Relaxed structures: Pd4NiCuSn2

The amount of Pt in Pd4NiCuSn2 was varied, by putting it in place of one Pd atom (site 1 of 3) in cells of 32, 16 and 8 atoms. In each cell the atoms and the lattice relaxed.

Pt substituting for Pd (site 1 of 3) in Pd4NiCuSn2 (Pmmm), 6.25% Pt, relaxed in r2SCAN:
{"group": "Fmm2", "cell": {"a": 8.054, "b": 15.568, "c": 15.435}, "sites": [["Cu", "8c", 0, 0.1247, 0.3747], ["Cu", "8c", 0, 0.1256, 0.8751], ["Ni", "8b", 0.25, 0.25, 0.3751], ["Ni", "8d", 0.2478, 0, 0.375], ["Pd", "4a", 0, 0, 0.2585], ["Pd", "4a", 0, 0, 0.7613], ["Pd", "4a", 0, 0, 0.9895], ["Pd", "8b", 0.25, 0.25, 0.125], ["Pd", "8c", 0, 0.1247, 0.6255], ["Pd", "8c", 0, 0.125, 0.1246], ["Pd", "8c", 0, 0.2496, 0.4902], ["Pd", "8c", 0, 0.2497, 0.2598], ["Pd", "8d", 0.2494, 0, 0.6252], ["Pt", "4a", 0, 0, 0.4898], ["Sn", "16e", 0.2497, 0.1252, 0.9968], ["Sn", "16e", 0.2499, 0.1252, 0.7533]]}

Pt substituting for Pd (site 1 of 3) in Pd4NiCuSn2 (Pmmm), 6.25% Pt, relaxed in PBEsol:
{"group": "Fmm2", "cell": {"a": 7.993, "b": 15.498, "c": 15.342}, "sites": [["Cu", "8c", 0, 0.1247, 0.3747], ["Cu", "8c", 0, 0.1256, 0.8751], ["Ni", "8b", 0.25, 0.25, 0.375], ["Ni", "8d", 0.248, 0, 0.3751], ["Pd", "4a", 0, 0, 0.2581], ["Pd", "4a", 0, 0, 0.7605], ["Pd", "4a", 0, 0, 0.9902], ["Pd", "8b", 0.25, 0.25, 0.1251], ["Pd", "8c", 0, 0.1248, 0.6254], ["Pd", "8c", 0, 0.125, 0.1247], ["Pd", "8c", 0, 0.2495, 0.4908], ["Pd", "8c", 0, 0.2497, 0.2592], ["Pd", "8d", 0.2495, 0, 0.6251], ["Pt", "4a", 0, 0, 0.4905], ["Sn", "16e", 0.2492, 0.1254, 0.9968], ["Sn", "16e", 0.2499, 0.1251, 0.7533]]}

Pt substituting for Pd (site 1 of 3) in Pd4NiCuSn2 (Pmmm), 6.25% Pt, relaxed in HSE06:
{"group": "Fmm2", "cell": {"a": 8.086, "b": 15.481, "c": 15.471}, "sites": [["Cu", "8c", 0, 0.1247, 0.1252], ["Cu", "8c", 0, 0.1257, 0.6249], ["Ni", "8b", 0.25, 0.25, 0.1249], ["Ni", "8d", 0.2476, 0, 0.1249], ["Pd", "4a", 0, 0, 0.242], ["Pd", "4a", 0, 0, 0.5097], ["Pd", "4a", 0, 0, 0.7395], ["Pd", "8b", 0.25, 0.25, 0.3751], ["Pd", "8c", 0, 0.1247, 0.8744], ["Pd", "8c", 0, 0.1249, 0.3755], ["Pd", "8c", 0, 0.2496, 0.241], ["Pd", "8c", 0, 0.2497, 0.009], ["Pd", "8d", 0.2494, 0, 0.8747], ["Pt", "4a", 0, 0, 0.0092], ["Sn", "16e", 0.2499, 0.1253, 0.7474], ["Sn", "16e", 0.25, 0.1251, 0.0027]]}

Pt substituting for Pd (site 1 of 3) in Pd4NiCuSn2 (Pmmm), 12.5% Pt, relaxed in r2SCAN:
16
Lattice="-3.8955 4.0273 0 -3.8955 -4.0273 0 3.8955 0 7.7182" pbc="T T T"
Sn -3.896 0 1.974
Sn 0 0 1.974
Pt -1.948 -2.014 2.092
Pd -1.948 2.014 2.086
Ni -1.948 -4.01 3.857
Cu -3.888 -2.014 3.863
Cu -0.007 -2.014 3.863
Ni -1.948 -0.018 3.857
Pd -1.948 2.014 5.612
Pd -1.948 -2.014 5.663
Sn -3.896 0 5.74
Sn 0 0 5.74
Pd 0.008 -2.014 7.717
Pd -1.948 0.002 7.714
Pd 1.948 -0.002 7.714
Pd -0.008 2.014 7.717

Pt substituting for Pd (site 1 of 3) in Pd4NiCuSn2 (Pmmm), 12.5% Pt, relaxed in PBEsol:
16
Lattice="-3.8776 4.0006 0 -3.8776 -4.0006 0 3.8776 0 7.6681" pbc="T T T"
Sn -3.878 0 1.963
Sn 0 0 1.963
Pt -1.939 -2 2.066
Pd -1.939 2 2.063
Ni -1.939 -3.984 3.832
Cu -3.871 -2 3.837
Cu -0.007 -2 3.837
Ni -1.939 -0.016 3.832
Pd -1.939 -2 5.632
Pd -1.939 2 5.587
Sn -3.878 0 5.703
Sn 0 0 5.703
Pd 0.007 -2 7.667
Pd -1.939 0.002 7.665
Pd 1.939 -0.002 7.665
Pd -0.007 2 7.667

Pt substituting for Pd (site 1 of 3) in Pd4NiCuSn2 (Pmmm), 12.5% Pt, relaxed in HSE06:
16
Lattice="-3.8781 4.0387 0 -3.8781 -4.0387 0 3.8781 0 7.7333" pbc="T T T"
Sn -3.878 0 1.97
Sn 0 0 1.97
Pt -1.939 -2.019 2.084
Pd -1.939 2.019 2.076
Ni -1.939 -4.02 3.863
Cu -3.872 -2.019 3.869
Cu -0.006 -2.019 3.869
Ni -1.939 -0.019 3.863
Pd -1.939 2.019 5.635
Pd -1.939 -2.019 5.681
Sn -3.878 0 5.765
Sn 0 0 5.765
Pd 0.007 -2.019 7.732
Pd -1.939 0.004 7.73
Pd 1.939 -0.004 7.73
Pd -0.007 2.019 7.732

Pt substituting for Pd (site 1 of 3) in Pd4NiCuSn2 (Pmmm), 25% Pt, relaxed in r2SCAN:
8
Lattice="3.8993 0 0 0 4.023 0 0 0 7.7272" pbc="T T T"
Sn 0 0 1.977
Pt 1.95 2.011 2.097
Ni 1.95 0 3.86
Cu 0 2.011 3.871
Pd 1.95 2.011 5.647
Sn 0 0 5.742
Pd 1.95 0 7.719
Pd 0 2.011 7.723

Pt substituting for Pd (site 1 of 3) in Pd4NiCuSn2 (Pmmm), 25% Pt, relaxed in PBEsol:
8
Lattice="3.8829 0 0 0 3.999 0 0 0 7.6731" pbc="T T T"
Sn 0 0 1.965
Pt 1.941 1.999 2.071
Ni 1.941 0 3.833
Cu 0 1.999 3.843
Pd 1.941 1.999 5.615
Sn 0 0 5.702
Pd 1.941 0 7.666
Pd 0 1.999 7.67

Pt substituting for Pd (site 1 of 3) in Pd4NiCuSn2 (Pmmm), 25% Pt, relaxed in HSE06:
8
Lattice="3.881 0 0 0 4.035 0 0 0 7.7357" pbc="T T T"
Sn 0 0 1.975
Pt 1.941 2.017 2.084
Ni 1.941 0 3.863
Cu 0 2.017 3.873
Pd 1.941 2.017 5.661
Sn 0 0 5.762
Pd 1.941 0 7.729
Pd 0 2.017 7.732
